Computed properties of Sc2Zr3TiNb2C8 (C2/m)

Sc2Zr3TiNb2C8 was built from ScZr2NbC4 (P2/m) by rearranging the Zr and Nb atoms into a pattern of space group Imma, then replacing 25% of the Zr by Ti in an ordered pattern.

r2SCAN: meta-GGA DFT (our DFT code), gave the structure
HSE06: hybrid DFT (our DFT code), relaxed for itself
PBEsol: plane-wave DFT (our DFT code), relaxed for itself
HSE12s+SOC: hybrid DFT (our DFT code), at the r2SCAN geometry

Computing times, on virtual CPUs of a shared AMD EPYC server
Method | k-points | One run
r2SCAN (our DFT code) | 7×7×7 | 3.2 min on 1 CPU
r2SCAN (VASP) | 7×7×7 | not given
PBEsol (our DFT code) | 7×7×7 | 98 s on 1 CPU
r2SCAN+rVV10 (our DFT code) | 7×7×7 | 1.7 min on 1 CPU
HSE12s+SOC (our DFT code) | 7×7×7 | 12 min on 16 CPUs
HSE06 (our DFT code) | 7×7×7 | 94 s on 12 CPUs
One run is the wall time to compute the 16-atom cell from scratch, at fixed geometry with those k-points, plus any analysis of its bands, orbitals and charges, which differs between methods.

The formation energy's elemental references include diamond-cubic C. HSE06 tends to make a metal's bands too wide and its moments too large, so a GGA is often nearer to measurement. HSE12s+SOC tends to make a metal's bands too wide and its moments too large, so a GGA is often nearer to measurement. HSE12s is a refit of the screened hybrid HSE06, with more exact exchange of half the range. The density of states is a broadened average over interpolated bands, and can be 20% or more from the value at the Fermi level itself.

data_Sc2Zr3TiNb2C8
_symmetry_space_group_name_H-M 'C2/m'
_symmetry_Int_Tables_number 12
_cell_length_a 11.187
_cell_length_b 6.492
_cell_length_c 6.486
_cell_angle_alpha 90
_cell_angle_beta 125.21
_cell_angle_gamma 90
loop_
_atom_site_label
_atom_site_fract_x
_atom_site_fract_y
_atom_site_fract_z
C1 0.0004 0.2452 0.7457
C2 0.2445 0 0.7424
C3 0.25 0 0.2503
Sc1 0.25 0.25 0
Ti1 0 0 0.5
Nb1 0 0.5 0.5
Zr1 0.25 0.25 0.5
Zr2 0 0.5 0
Nb2 0 0 0

Property | r2SCAN | HSE06 | PBEsol | HSE12s+SOC
Formation energy (eV/atom) | −0.881 | −0.826 | −0.764 | n/a
Volume per atom (Å³) | 12.03 | 11.85 | 11.72 | n/a
Density of states within 0.4 eV of E_F (states/eV per atom) | 0.17 | 0.13 | 0.19 | 0.13

It has no band gap in r2SCAN. It has none in HSE12s+SOC or HSE06 either.

At 0 K, PBEsol finds no imaginary vibration at the zone centre. Its r2SCAN energy of mixing from ScZr2NbC4 and ScTi2NbC4 in the Imma structure is +17 meV/atom.